Relaxed structures: NbWS2Te2

The amount of Ta in a sheet of NbWS2Te2 was varied, by putting it in place of one Nb atom in cells of 36 and 24 atoms. In each cell the atoms and the in-plane lattice relaxed.

Ta substituting for Nb in a sheet of NbWS2Te2, 16.7% Ta, relaxed in r2SCAN (VASP):
36
Lattice="-6.0041 10.385 0 -6.0041 -10.385 0 0 0 16.4139" pbc="T T F"
S -7.971 -6.92 6.529
S -7.965 -3.462 6.529
S -7.983 0.006 6.528
S -1.967 -0.003 6.529
S -7.983 3.456 6.528
S -7.965 6.924 6.529
S -5.026 -8.654 6.574
S -5.049 -5.193 6.571
S -5.053 -1.722 6.572
S -5.046 1.731 6.569
S -5.053 5.184 6.572
S -5.049 8.655 6.571
Nb -8.971 -5.189 7.936
Nb -8.968 -1.745 7.937
Nb -2.967 -1.735 7.936
Ta -8.952 1.731 7.927
Nb -2.959 1.731 7.935
Nb -8.968 5.207 7.937
W -6.043 -6.918 7.968
W -6.032 -3.46 7.97
W -6.037 0.008 7.971
W -0.039 -0.006 7.968
W -6.037 3.453 7.971
W -6.032 6.922 7.97
Te -5.02 -8.654 9.824
Te -5.02 -5.19 9.835
Te -5.02 -1.728 9.835
Te -5.016 1.731 9.836
Te -5.02 5.189 9.835
Te -5.02 8.652 9.835
Te -7.987 -6.922 9.893
Te -7.985 -3.464 9.897
Te -7.987 -0.002 9.892
Te -1.983 -0.001 9.893
Te -7.987 3.464 9.892
Te -7.985 6.926 9.897

Ta substituting for Nb in a sheet of NbWS2Te2, 16.7% Ta, relaxed in PBEsol (VASP):
36
Lattice="-5.9155 10.2294 0 -5.9155 -10.2294 0 0 0 16.4139" pbc="T T F"
S -7.853 -6.819 6.523
S -7.854 -3.41 6.523
S -7.864 0.005 6.519
S -1.938 -0.001 6.523
S -7.864 3.405 6.519
S -7.854 6.82 6.523
S -4.958 -8.525 6.564
S -4.972 -5.113 6.561
S -4.975 -1.699 6.564
S -4.971 1.705 6.561
S -4.975 5.109 6.564
S -4.972 8.523 6.561
Nb -8.847 -5.115 7.935
Nb -8.846 -1.714 7.936
Nb -2.931 -1.705 7.935
Ta -8.834 1.705 7.926
Nb -2.931 1.705 7.935
Nb -8.846 5.124 7.936
W -5.942 -6.813 7.963
W -5.938 -3.409 7.964
W -5.938 0.005 7.966
W -0.027 -0.007 7.963
W -5.938 3.405 7.966
W -5.938 6.819 7.964
Te -4.945 -8.525 9.842
Te -7.869 -6.819 9.899
Te -4.943 -5.112 9.851
Te -7.868 -3.412 9.901
Te -4.943 -1.703 9.85
Te -7.868 -0.003 9.898
Te -1.954 0 9.899
Te -4.94 1.705 9.853
Te -7.868 3.413 9.898
Te -4.943 5.113 9.85
Te -7.868 6.822 9.901
Te -4.943 8.522 9.851

Ta substituting for Nb in a sheet of NbWS2Te2, 25% Ta, relaxed in r2SCAN (VASP):
24
Lattice="-6.0019 6.923 0 -6.0019 -6.923 0 0 0 16.4139" pbc="T T F"
S -7.967 -3.472 6.525
S -7.977 0.004 6.53
S -1.966 0.011 6.525
S -7.977 3.458 6.53
S -5.028 -5.192 6.574
S -5.049 -1.73 6.575
S -5.044 1.731 6.564
S -5.049 5.192 6.575
Nb -8.96 -1.754 7.936
Nb -2.958 -1.707 7.936
Ta -8.949 1.731 7.921
Nb -2.977 1.731 7.945
W -6.046 -3.454 7.968
W -6.024 0.007 7.971
W -0.045 -0.007 7.968
W -6.024 3.455 7.971
Te -5.015 -5.192 9.821
Te -5.019 -1.729 9.834
Te -5.02 1.731 9.846
Te -5.019 5.19 9.834
Te -7.985 -3.465 9.904
Te -7.983 -0.003 9.885
Te -1.983 0.003 9.904
Te -7.983 3.465 9.885

Ta substituting for Nb in a sheet of NbWS2Te2, 25% Ta, relaxed in PBEsol (VASP):
24
Lattice="-5.9148 6.8205 0 -5.9148 -6.8205 0 0 0 16.4139" pbc="T T F"
S -7.853 -3.42 6.519
S -7.862 0 6.522
S -1.939 0.009 6.519
S -7.862 3.41 6.522
S -4.958 -5.115 6.567
S -4.971 -1.705 6.565
S -4.971 1.705 6.558
S -4.971 5.115 6.565
Nb -8.84 -1.726 7.936
Nb -2.925 -1.684 7.936
Ta -8.829 1.705 7.922
Nb -2.942 1.705 7.941
W -5.949 -3.403 7.964
W -5.931 0.002 7.964
W -0.034 -0.007 7.964
W -5.931 3.408 7.964
Te -4.941 -5.115 9.839
Te -7.87 -3.414 9.908
Te -4.942 -1.704 9.85
Te -7.866 -0.005 9.893
Te -1.955 0.004 9.908
Te -4.946 1.705 9.857
Te -7.866 3.415 9.893
Te -4.942 5.114 9.85
